Relaxed structures: Sc3GaAl2N6

In Sc3GaAl2N6, one N atom in 18 (site 6 of 6) was replaced by C, O or P. All runs used one cell of 36 atoms, in which the atoms and the lattice relaxed.

Sc3GaAl2N6 (P3m1), relaxed in r2SCAN (our DFT code):
{"group": "P3m1", "cell": {"a": 3.309, "c": 15.843}, "sites": [["Al", "1a", 0, 0, 0.153], ["Al", "1c", "2/3", "1/3", 0.0019], ["Ga", "1a", 0, 0, 0.8456], ["N", "1a", 0, 0, 0.0338], ["N", "1a", 0, 0, 0.3668], ["N", "1a", 0, 0, 0.7228], ["N", "1c", "2/3", "1/3", 0.1862], ["N", "1c", "2/3", "1/3", 0.546], ["N", "1c", "2/3", "1/3", 0.8819], ["Sc", "1a", 0, 0, 0.5007], ["Sc", "1c", "2/3", "1/3", 0.3215], ["Sc", "1c", "2/3", "1/3", 0.68]]}

Sc3GaAl2N6 (P3m1), relaxed in PBEsol (our DFT code):
{"group": "P3m1", "cell": {"a": 3.305, "c": 15.749}, "sites": [["Al", "1a", 0, 0, 0.1543], ["Al", "1c", "2/3", "1/3", 0.0024], ["Ga", "1a", 0, 0, 0.8449], ["N", "1a", 0, 0, 0.0341], ["N", "1a", 0, 0, 0.367], ["N", "1a", 0, 0, 0.7213], ["N", "1c", "2/3", "1/3", 0.1873], ["N", "1c", "2/3", "1/3", 0.5453], ["N", "1c", "2/3", "1/3", 0.8812], ["Sc", "1a", 0, 0, 0.5007], ["Sc", "1c", "2/3", "1/3", 0.3224], ["Sc", "1c", "2/3", "1/3", 0.6791]]}

Sc3GaAl2N6 (P3m1), relaxed in PBE0 (our DFT code):
{"group": "P3m1", "cell": {"a": 3.308, "c": 15.789}, "sites": [["Al", "1a", 0, 0, 0.1531], ["Al", "1c", "2/3", "1/3", 0.002], ["Ga", "1a", 0, 0, 0.8457], ["N", "1a", 0, 0, 0.0337], ["N", "1a", 0, 0, 0.3667], ["N", "1a", 0, 0, 0.7223], ["N", "1c", "2/3", "1/3", 0.1865], ["N", "1c", "2/3", "1/3", 0.5457], ["N", "1c", "2/3", "1/3", 0.8817], ["Sc", "1a", 0, 0, 0.5008], ["Sc", "1c", "2/3", "1/3", 0.3218], ["Sc", "1c", "2/3", "1/3", 0.68]]}

Sc3GaAl2N6 (P3m1), relaxed in HSE06 (VASP):
{"group": "P3m1", "cell": {"a": 3.309, "c": 15.832}, "sites": [["Al", "1a", 0, 0, 0.1527], ["Al", "1c", "2/3", "1/3", 0.0019], ["Ga", "1a", 0, 0, 0.846], ["N", "1a", 0, 0, 0.0337], ["N", "1a", 0, 0, 0.3666], ["N", "1a", 0, 0, 0.723], ["N", "1c", "2/3", "1/3", 0.186], ["N", "1c", "2/3", "1/3", 0.5459], ["N", "1c", "2/3", "1/3", 0.8821], ["Sc", "1a", 0, 0, 0.5006], ["Sc", "1c", "2/3", "1/3", 0.3213], ["Sc", "1c", "2/3", "1/3", 0.6801]]}

C substituting for N (site 6 of 6) in Sc3GaAl2N6 (P3m1), 1 in 18, spin-polarized, relaxed in r2SCAN (our DFT code):
{"group": "P31m", "cell": {"a": 5.768, "c": 15.754}, "sites": [["Al", "1a", 0, 0, 0.0031], ["Al", "2b", "1/3", "2/3", 0.0016], ["Al", "3c", 0, 0.6522, 0.154], ["C", "1a", 0, 0, 0.1813], ["Ga", "3c", 0, 0.6672, 0.8456], ["N", "1a", 0, 0, 0.5462], ["N", "1a", 0, 0, 0.8821], ["N", "2b", "1/3", "2/3", 0.1865], ["N", "2b", "1/3", "2/3", 0.5457], ["N", "2b", "1/3", "2/3", 0.8811], ["N", "3c", 0, 0.6648, 0.0332], ["N", "3c", 0, 0.6666, 0.7222], ["N", "3c", 0, 0.6678, 0.367], ["Sc", "1a", 0, 0, 0.3208], ["Sc", "1a", 0, 0, 0.6805], ["Sc", "2b", "1/3", "2/3", 0.3224], ["Sc", "2b", "1/3", "2/3", 0.6804], ["Sc", "3c", 0, 0.6672, 0.5014]]}

C substituting for N (site 6 of 6) in Sc3GaAl2N6 (P3m1), 1 in 18, spin-polarized, relaxed in PBEsol (our DFT code):
{"group": "P31m", "cell": {"a": 5.764, "c": 15.628}, "sites": [["Al", "1a", 0, 0, 0.9956], ["Al", "2b", "1/3", "2/3", 0.9976], ["Al", "3c", 0, 0.3472, 0.8443], ["C", "1a", 0, 0, 0.8188], ["Ga", "3c", 0, 0.3326, 0.1548], ["N", "1a", 0, 0, 0.1183], ["N", "1a", 0, 0, 0.4543], ["N", "2b", "1/3", "2/3", 0.1194], ["N", "2b", "1/3", "2/3", 0.4553], ["N", "2b", "1/3", "2/3", 0.8125], ["N", "3c", 0, 0.3319, 0.6331], ["N", "3c", 0, 0.3336, 0.2793], ["N", "3c", 0, 0.3354, 0.9666], ["Sc", "1a", 0, 0, 0.3201], ["Sc", "1a", 0, 0, 0.6791], ["Sc", "2b", "1/3", "2/3", 0.3205], ["Sc", "2b", "1/3", "2/3", 0.6765], ["Sc", "3c", 0, 0.3325, 0.4986]]}

C substituting for N (site 6 of 6) in Sc3GaAl2N6 (P3m1), 1 in 18, spin-polarized, relaxed in PBE0 (our DFT code):
{"group": "P31m", "cell": {"a": 5.766, "c": 15.706}, "sites": [["Al", "1a", 0, 0, 0.0031], ["Al", "2b", "1/3", "2/3", 0.0016], ["Al", "3c", 0, 0.6516, 0.1541], ["C", "1a", 0, 0, 0.1816], ["Ga", "3c", 0, 0.6671, 0.8457], ["N", "1a", 0, 0, 0.5459], ["N", "1a", 0, 0, 0.8818], ["N", "2b", "1/3", "2/3", 0.1869], ["N", "2b", "1/3", "2/3", 0.5454], ["N", "2b", "1/3", "2/3", 0.8809], ["N", "3c", 0, 0.6647, 0.0332], ["N", "3c", 0, 0.6667, 0.7217], ["N", "3c", 0, 0.6679, 0.3669], ["Sc", "1a", 0, 0, 0.3214], ["Sc", "1a", 0, 0, 0.6805], ["Sc", "2b", "1/3", "2/3", 0.3229], ["Sc", "2b", "1/3", "2/3", 0.6804], ["Sc", "3c", 0, 0.6671, 0.5016]]}

C substituting for N (site 6 of 6) in Sc3GaAl2N6 (P3m1), 1 in 18, spin-polarized, relaxed in HSE06 (VASP):
{"group": "P31m", "cell": {"a": 5.768, "c": 15.749}, "sites": [["Al", "1a", 0, 0, 0.003], ["Al", "2b", "1/3", "2/3", 0.0016], ["Al", "3c", 0, 0.6516, 0.1537], ["C", "1a", 0, 0, 0.1812], ["Ga", "3c", 0, 0.6671, 0.846], ["N", "1a", 0, 0, 0.5461], ["N", "1a", 0, 0, 0.8822], ["N", "2b", "1/3", "2/3", 0.1864], ["N", "2b", "1/3", "2/3", 0.5457], ["N", "2b", "1/3", "2/3", 0.8813], ["N", "3c", 0, 0.6648, 0.0332], ["N", "3c", 0, 0.6667, 0.7223], ["N", "3c", 0, 0.6679, 0.3668], ["Sc", "1a", 0, 0, 0.3209], ["Sc", "1a", 0, 0, 0.6806], ["Sc", "2b", "1/3", "2/3", 0.3223], ["Sc", "2b", "1/3", "2/3", 0.6806], ["Sc", "3c", 0, 0.6671, 0.5014]]}

O substituting for N (site 6 of 6) in Sc3GaAl2N6 (P3m1), 1 in 18, relaxed in r2SCAN (our DFT code):
{"group": "P31m", "cell": {"a": 5.719, "c": 15.988}, "sites": [["Al", "1a", 0, 0, 0.9994], ["Al", "2b", "1/3", "2/3", 0.0007], ["Al", "3c", 0, 0.6545, 0.1517], ["Ga", "3c", 0, 0.6662, 0.8442], ["N", "1a", 0, 0, 0.5475], ["N", "1a", 0, 0, 0.8819], ["N", "2b", "1/3", "2/3", 0.1844], ["N", "2b", "1/3", "2/3", 0.547], ["N", "2b", "1/3", "2/3", 0.8829], ["N", "3c", 0, 0.6662, 0.7237], ["N", "3c", 0, 0.6685, 0.3675], ["N", "3c", 0, 0.6694, 0.0347], ["O", "1a", 0, 0, 0.1828], ["Sc", "1a", 0, 0, 0.3243], ["Sc", "1a", 0, 0, 0.6792], ["Sc", "2b", "1/3", "2/3", 0.3245], ["Sc", "2b", "1/3", "2/3", 0.6787], ["Sc", "3c", 0, 0.667, 0.501]]}

O substituting for N (site 6 of 6) in Sc3GaAl2N6 (P3m1), 1 in 18, relaxed in PBEsol (our DFT code):
{"group": "P31m", "cell": {"a": 5.715, "c": 15.877}, "sites": [["Al", "1a", 0, 0, 0.9998], ["Al", "2b", "1/3", "2/3", 0.0013], ["Al", "3c", 0, 0.655, 0.1533], ["Ga", "3c", 0, 0.6661, 0.8436], ["N", "1a", 0, 0, 0.5467], ["N", "1a", 0, 0, 0.8811], ["N", "2b", "1/3", "2/3", 0.1862], ["N", "2b", "1/3", "2/3", 0.5459], ["N", "2b", "1/3", "2/3", 0.8822], ["N", "3c", 0, 0.666, 0.722], ["N", "3c", 0, 0.6687, 0.3675], ["N", "3c", 0, 0.6694, 0.0351], ["O", "1a", 0, 0, 0.1844], ["Sc", "1a", 0, 0, 0.3248], ["Sc", "1a", 0, 0, 0.6786], ["Sc", "2b", "1/3", "2/3", 0.3252], ["Sc", "2b", "1/3", "2/3", 0.6778], ["Sc", "3c", 0, 0.6672, 0.5009]]}

P substituting for N (site 6 of 6) in Sc3GaAl2N6 (P3m1), 1 in 18, relaxed in r2SCAN (our DFT code):
{"group": "P31m", "cell": {"a": 5.814, "c": 15.911}, "sites": [["Al", "1a", 0, 0, 0.9978], ["Al", "2b", "1/3", "2/3", 0.0066], ["Al", "3c", 0, 0.3773, 0.8539], ["Ga", "3c", 0, 0.3269, 0.1573], ["N", "1a", 0, 0, 0.118], ["N", "1a", 0, 0, 0.4661], ["N", "2b", "1/3", "2/3", 0.1258], ["N", "2b", "1/3", "2/3", 0.4452], ["N", "2b", "1/3", "2/3", 0.8178], ["N", "3c", 0, 0.323, 0.2795], ["N", "3c", 0, 0.3432, 0.973], ["N", "3c", 0, 0.3519, 0.6255], ["P", "1a", 0, 0, 0.8042], ["Sc", "1a", 0, 0, 0.3275], ["Sc", "1a", 0, 0, 0.6456], ["Sc", "2b", "1/3", "2/3", 0.3137], ["Sc", "2b", "1/3", "2/3", 0.6778], ["Sc", "3c", 0, 0.3476, 0.4932]]}

P substituting for N (site 6 of 6) in Sc3GaAl2N6 (P3m1), 1 in 18, relaxed in PBEsol (our DFT code):
{"group": "P31m", "cell": {"a": 5.806, "c": 15.802}, "sites": [["Al", "1a", 0, 0, 0.0033], ["Al", "2b", "1/3", "2/3", 0.9935], ["Al", "3c", 0, 0.622, 0.1473], ["Ga", "3c", 0, 0.6737, 0.8418], ["N", "1a", 0, 0, 0.5319], ["N", "1a", 0, 0, 0.8816], ["N", "2b", "1/3", "2/3", 0.1839], ["N", "2b", "1/3", "2/3", 0.5545], ["N", "2b", "1/3", "2/3", 0.873], ["N", "3c", 0, 0.6482, 0.375], ["N", "3c", 0, 0.6567, 0.027], ["N", "3c", 0, 0.6778, 0.7187], ["P", "1a", 0, 0, 0.1968], ["Sc", "1a", 0, 0, 0.3561], ["Sc", "1a", 0, 0, 0.6708], ["Sc", "2b", "1/3", "2/3", 0.3235], ["Sc", "2b", "1/3", "2/3", 0.686], ["Sc", "3c", 0, 0.6517, 0.5072]]}

P substituting for N (site 6 of 6) in Sc3GaAl2N6 (P3m1), 1 in 18, relaxed in PBE0 (our DFT code):
{"group": "P31m", "cell": {"a": 5.81, "c": 15.868}, "sites": [["Al", "1a", 0, 0, 0.9975], ["Al", "2b", "1/3", "2/3", 0.0066], ["Al", "3c", 0, 0.3781, 0.8538], ["Ga", "3c", 0, 0.327, 0.1572], ["N", "1a", 0, 0, 0.1181], ["N", "1a", 0, 0, 0.4656], ["N", "2b", "1/3", "2/3", 0.1259], ["N", "2b", "1/3", "2/3", 0.4457], ["N", "2b", "1/3", "2/3", 0.8173], ["N", "3c", 0, 0.3236, 0.2799], ["N", "3c", 0, 0.3436, 0.9731], ["N", "3c", 0, 0.351, 0.6256], ["P", "1a", 0, 0, 0.8049], ["Sc", "1a", 0, 0, 0.327], ["Sc", "1a", 0, 0, 0.6459], ["Sc", "2b", "1/3", "2/3", 0.3139], ["Sc", "2b", "1/3", "2/3", 0.6773], ["Sc", "3c", 0, 0.3471, 0.4931]]}

P substituting for N (site 6 of 6) in Sc3GaAl2N6 (P3m1), 1 in 18, relaxed in HSE06 (VASP):
{"group": "P31m", "cell": {"a": 5.812, "c": 15.912}, "sites": [["Al", "1a", 0, 0, 0.0023], ["Al", "2b", "1/3", "2/3", 0.9935], ["Al", "3c", 0, 0.6221, 0.1459], ["Ga", "3c", 0, 0.6729, 0.8431], ["N", "1a", 0, 0, 0.5345], ["N", "1a", 0, 0, 0.8822], ["N", "2b", "1/3", "2/3", 0.1822], ["N", "2b", "1/3", "2/3", 0.5545], ["N", "2b", "1/3", "2/3", 0.8746], ["N", "3c", 0, 0.6487, 0.3742], ["N", "3c", 0, 0.6566, 0.027], ["N", "3c", 0, 0.6765, 0.7208], ["P", "1a", 0, 0, 0.195], ["Sc", "1a", 0, 0, 0.3536], ["Sc", "1a", 0, 0, 0.6731], ["Sc", "2b", "1/3", "2/3", 0.3222], ["Sc", "2b", "1/3", "2/3", 0.6862], ["Sc", "3c", 0, 0.6529, 0.5067]]}
